Relaxed structures: GeSi2C2Sn

In GeSi2C2Sn, every Si atom was replaced by V or Pb. Each began in the structure of GeSi2C2Sn, and the atoms and the lattice relaxed within its symmetry.

GeSi2C2Sn (P3m1), relaxed in r2SCAN-L (VASP):
{"group": "P3m1", "cell": {"a": 3.511, "c": 8.799}, "sites": [["C", "1a", 0, 0, 0.0009], ["C", "1c", "2/3", "1/3", 0.6607], ["Ge", "1b", "1/3", "2/3", 0.3306], ["Si", "1b", "1/3", "2/3", 0.0614], ["Si", "1c", "2/3", "1/3", 0.448], ["Sn", "1a", 0, 0, 0.7483]]}

GeSi2C2Sn (P3m1), relaxed in HSE06 (our DFT code):
{"group": "P3m1", "cell": {"a": 3.496, "c": 8.777}, "sites": [["C", "1a", 0, 0, 0.9997], ["C", "1c", "2/3", "1/3", 0.6622], ["Ge", "1b", "1/3", "2/3", 0.3306], ["Si", "1b", "1/3", "2/3", 0.0608], ["Si", "1c", "2/3", "1/3", 0.4488], ["Sn", "1a", 0, 0, 0.748]]}

GeV2C2Sn (P3m1), spin-polarized, unstable to distortion according to a learned potential, relaxed in r2SCAN (our DFT code):
{"group": "P3m1", "cell": {"a": 3.357, "c": 9.836}, "sites": [["C", "1a", 0, 0, 0.9919], ["C", "1c", "2/3", "1/3", 0.6767], ["Ge", "1b", "1/3", "2/3", 0.2983], ["Sn", "1a", 0, 0, 0.764], ["V", "1b", "1/3", "2/3", 0.044], ["V", "1c", "2/3", "1/3", 0.4751]]}

GeV2C2Sn (P3m1), spin-polarized, unstable to distortion according to a learned potential, relaxed in PBEsol (our DFT code):
{"group": "P3m1", "cell": {"a": 3.283, "c": 9.814}, "sites": [["C", "1a", 0, 0, 0.9951], ["C", "1c", "2/3", "1/3", 0.6698], ["Ge", "1b", "1/3", "2/3", 0.298], ["Sn", "1a", 0, 0, 0.7644], ["V", "1b", "1/3", "2/3", 0.0463], ["V", "1c", "2/3", "1/3", 0.4764]]}

GeV2C2Sn (P3m1), spin-polarized, unstable to distortion according to a learned potential, relaxed in HSE06 (our DFT code):
{"group": "P3m1", "cell": {"a": 3.385, "c": 9.747}, "sites": [["C", "1a", 0, 0, 0.9993], ["C", "1c", "2/3", "1/3", 0.6794], ["Ge", "1b", "1/3", "2/3", 0.2933], ["Sn", "1a", 0, 0, 0.7679], ["V", "1b", "1/3", "2/3", 0.0306], ["V", "1c", "2/3", "1/3", 0.4796]]}

GePb2C2Sn (P3m1), unstable to distortion according to a learned potential, relaxed in r2SCAN (our DFT code):
{"group": "P3m1", "cell": {"a": 3.527, "c": 12.232}, "sites": [["C", "1a", 0, 0, 0.9501], ["C", "1c", "2/3", "1/3", 0.713], ["Ge", "1b", "1/3", "2/3", 0.2609], ["Pb", "1b", "1/3", "2/3", 0.0316], ["Pb", "1c", "2/3", "1/3", 0.5215], ["Sn", "1a", 0, 0, 0.7729]]}

GePb2C2Sn (P3m1), unstable to distortion according to a learned potential, relaxed in PBEsol (our DFT code):
{"group": "P3m1", "cell": {"a": 3.524, "c": 11.763}, "sites": [["C", "1a", 0, 0, 0.9534], ["C", "1c", "2/3", "1/3", 0.7081], ["Ge", "1b", "1/3", "2/3", 0.2759], ["Pb", "1b", "1/3", "2/3", 0.0356], ["Pb", "1c", "2/3", "1/3", 0.5078], ["Sn", "1a", 0, 0, 0.7692]]}

GePb2C2Sn (P3m1), unstable to distortion according to a learned potential, relaxed in r2SCAN-L (VASP):
{"group": "P3m1", "cell": {"a": 3.537, "c": 12.259}, "sites": [["C", "1a", 0, 0, 0.9497], ["C", "1c", "2/3", "1/3", 0.7129], ["Ge", "1b", "1/3", "2/3", 0.262], ["Pb", "1b", "1/3", "2/3", 0.0321], ["Pb", "1c", "2/3", "1/3", 0.5207], ["Sn", "1a", 0, 0, 0.7727]]}

GePb2C2Sn (P3m1), unstable to distortion according to a learned potential, relaxed in HSE06 (our DFT code):
{"group": "P3m1", "cell": {"a": 3.512, "c": 12.259}, "sites": [["C", "1a", 0, 0, 0.9499], ["C", "1c", "2/3", "1/3", 0.7133], ["Ge", "1b", "1/3", "2/3", 0.2579], ["Pb", "1b", "1/3", "2/3", 0.0298], ["Pb", "1c", "2/3", "1/3", 0.5252], ["Sn", "1a", 0, 0, 0.7739]]}

GePb2C2Sn (P3m1), unstable to distortion according to a learned potential, relaxed in LDA (CP2K):
{"group": "P3m1", "cell": {"a": 3.472, "c": 11.605}, "sites": [["C", "1a", 0, 0, 0.9552], ["C", "1c", "2/3", "1/3", 0.7108], ["Ge", "1b", "1/3", "2/3", 0.2693], ["Pb", "1b", "1/3", "2/3", 0.0316], ["Pb", "1c", "2/3", "1/3", 0.5125], ["Sn", "1a", 0, 0, 0.7707]]}

GeV2C2Sn (P3m1), held on the lattice of GeSi2C2Sn, relaxed in r2SCAN (our DFT code):
{"group": "P3m1", "cell": {"a": 3.503, "c": 8.791}, "sites": [["C", "1a", 0, 0, 0.0088], ["C", "1c", "2/3", "1/3", 0.6718], ["Ge", "1b", "1/3", "2/3", 0.312], ["Sn", "1a", 0, 0, 0.756], ["V", "1b", "1/3", "2/3", 0.0444], ["V", "1c", "2/3", "1/3", 0.457]]}

GeV2C2Sn (P3m1), held on the lattice of GeSi2C2Sn, relaxed in PBEsol (our DFT code):
{"group": "P3m1", "cell": {"a": 3.471, "c": 8.839}, "sites": [["C", "1a", 0, 0, 0.0115], ["C", "1c", "2/3", "1/3", 0.6711], ["Ge", "1b", "1/3", "2/3", 0.3073], ["Sn", "1a", 0, 0, 0.7587], ["V", "1b", "1/3", "2/3", 0.0422], ["V", "1c", "2/3", "1/3", 0.4592]]}

GeV2C2Sn (P3m1), held on the lattice of GeSi2C2Sn, relaxed in r2SCAN-L (VASP):
{"group": "P3m1", "cell": {"a": 3.511, "c": 8.803}, "sites": [["C", "1a", 0, 0, 0.0099], ["C", "1c", "2/3", "1/3", 0.6716], ["Ge", "1b", "1/3", "2/3", 0.3112], ["Sn", "1a", 0, 0, 0.7567], ["V", "1b", "1/3", "2/3", 0.0437], ["V", "1c", "2/3", "1/3", 0.4569]]}

GeV2C2Sn (P3m1), held on the lattice of GeSi2C2Sn, relaxed in HSE06 (our DFT code):
{"group": "P3m1", "cell": {"a": 3.495, "c": 8.777}, "sites": [["C", "1a", 0, 0, 0.0086], ["C", "1c", "2/3", "1/3", 0.6727], ["Ge", "1b", "1/3", "2/3", 0.3127], ["Sn", "1a", 0, 0, 0.7545], ["V", "1b", "1/3", "2/3", 0.0439], ["V", "1c", "2/3", "1/3", 0.4576]]}
